Relaxed structures: NbMo

Films of NbMo with (010) faces were cut to different thicknesses. Each has the bulk's composition, and bare surfaces. Indices refer to the conventional cell of the ordered crystal (Cmmm). On the cubic axes of the simpler crystal in which Mo and Nb aren't told apart, (010) is of the type {110}. The in-plane lattice was held at the bulk's, and all atoms relaxed.

NbMo (Cmmm), relaxed in PBE:
{"group": "Cmmm", "cell": {"a": 3.211, "b": 4.575, "c": 13.784}, "sites": [["Mo", "2a", 0, 0, 0], ["Mo", "4l", 0, 0.5, 0.1579], ["Nb", "2c", 0, 0.5, 0.5], ["Nb", "4k", 0, 0, 0.3235]]}

The (010) surface of NbMo (Cmmm), 4.6 Å film, relaxed in PBE:
12
Lattice="13.7837 0 0 0 3.2109 0 0 0 15.2875" pbc="T T F"
Nb 6.892 0 6.489
Nb 4.658 1.605 6.479
Nb 9.126 1.605 6.479
Mo 2.408 0 6.692
Mo 11.376 0 6.692
Mo 0 1.605 6.722
Mo 0 0 8.566
Mo 2.408 1.605 8.595
Mo 11.376 1.605 8.595
Nb 4.658 0 8.808
Nb 9.126 0 8.808
Nb 6.892 1.605 8.799

The (010) surface of NbMo (Cmmm), 4.6 Å film, relaxed in r2SCAN:
12
Lattice="13.7668 0 0 0 3.1999 0 0 0 15.2875" pbc="T T F"
Nb 6.883 0 6.475
Nb 4.674 1.6 6.473
Nb 9.093 1.6 6.473
Mo 2.431 0 6.701
Mo 11.335 0 6.701
Mo 0 1.6 6.735
Mo 0 0 8.552
Mo 2.431 1.6 8.587
Mo 11.335 1.6 8.587
Nb 4.674 0 8.814
Nb 9.093 0 8.814
Nb 6.883 1.6 8.813

The (010) surface of NbMo (Cmmm), 6.9 Å film, relaxed in PBE:
18
Lattice="13.7837 0 0 0 3.2109 0 0 0 17.575" pbc="T T F"
Nb 6.892 0 6.5
Nb 4.474 1.605 6.49
Nb 9.31 1.605 6.49
Mo 2.201 0 6.625
Mo 11.583 0 6.625
Mo 0 1.605 6.65
Mo 0 0 8.787
Nb 4.522 0 8.787
Nb 9.261 0 8.787
Mo 2.247 1.605 8.787
Nb 6.892 1.605 8.787
Mo 11.537 1.605 8.787
Mo 2.201 0 10.95
Mo 11.583 0 10.95
Mo 0 1.605 10.925
Nb 6.892 0 11.075
Nb 4.474 1.605 11.085
Nb 9.31 1.605 11.085

The (010) surface of NbMo (Cmmm), 6.9 Å film, relaxed in r2SCAN:
18
Lattice="13.7668 0 0 0 3.1999 0 0 0 17.575" pbc="T T F"
Nb 6.883 0 6.508
Nb 4.459 1.6 6.495
Nb 9.308 1.6 6.495
Mo 2.194 0 6.631
Mo 11.572 0 6.631
Mo 0 1.6 6.655
Mo 0 0 8.787
Nb 4.51 0 8.787
Nb 9.257 0 8.787
Mo 2.237 1.6 8.787
Nb 6.883 1.6 8.787
Mo 11.53 1.6 8.787
Mo 2.194 0 10.944
Mo 11.572 0 10.944
Mo 0 1.6 10.92
Nb 6.883 0 11.067
Nb 4.459 1.6 11.08
Nb 9.308 1.6 11.08

The (010) surface of NbMo (Cmmm), 9.1 Å film, relaxed in PBE:
24
Lattice="13.7837 0 0 0 3.2109 0 0 0 19.8625" pbc="T T F"
Nb 6.892 0 6.491
Nb 4.426 1.605 6.493
Nb 9.357 1.605 6.493
Mo 2.205 0 6.632
Mo 11.579 0 6.632
Mo 0 1.605 6.686
Nb 6.892 1.605 8.732
Mo 0 0 8.806
Nb 4.511 0 8.759
Nb 9.273 0 8.759
Mo 2.23 1.605 8.794
Mo 11.553 1.605 8.794
Mo 2.23 0 11.069
Nb 6.892 0 11.131
Mo 11.553 0 11.069
Mo 0 1.605 11.056
Nb 4.511 1.605 11.103
Nb 9.273 1.605 11.103
Mo 0 0 13.176
Mo 2.205 1.605 13.231
Mo 11.579 1.605 13.231
Nb 4.426 0 13.369
Nb 9.357 0 13.369
Nb 6.892 1.605 13.372

The (010) surface of NbMo (Cmmm), 9.1 Å film, relaxed in r2SCAN:
24
Lattice="13.7668 0 0 0 3.1999 0 0 0 19.8625" pbc="T T F"
Nb 6.883 0 6.504
Nb 4.412 1.6 6.503
Nb 9.355 1.6 6.503
Mo 2.197 0 6.645
Mo 11.57 0 6.645
Mo 0 1.6 6.692
Nb 6.883 1.6 8.735
Mo 0 0 8.808
Nb 4.499 0 8.763
Nb 9.267 0 8.763
Mo 2.221 1.6 8.799
Mo 11.545 1.6 8.799
Mo 2.221 0 11.063
Nb 6.883 0 11.128
Mo 11.545 0 11.063
Mo 0 1.6 11.055
Nb 4.499 1.6 11.1
Nb 9.267 1.6 11.1
Mo 0 0 13.17
Mo 2.197 1.6 13.218
Mo 11.57 1.6 13.218
Nb 4.412 0 13.359
Nb 9.355 0 13.359
Nb 6.883 1.6 13.358
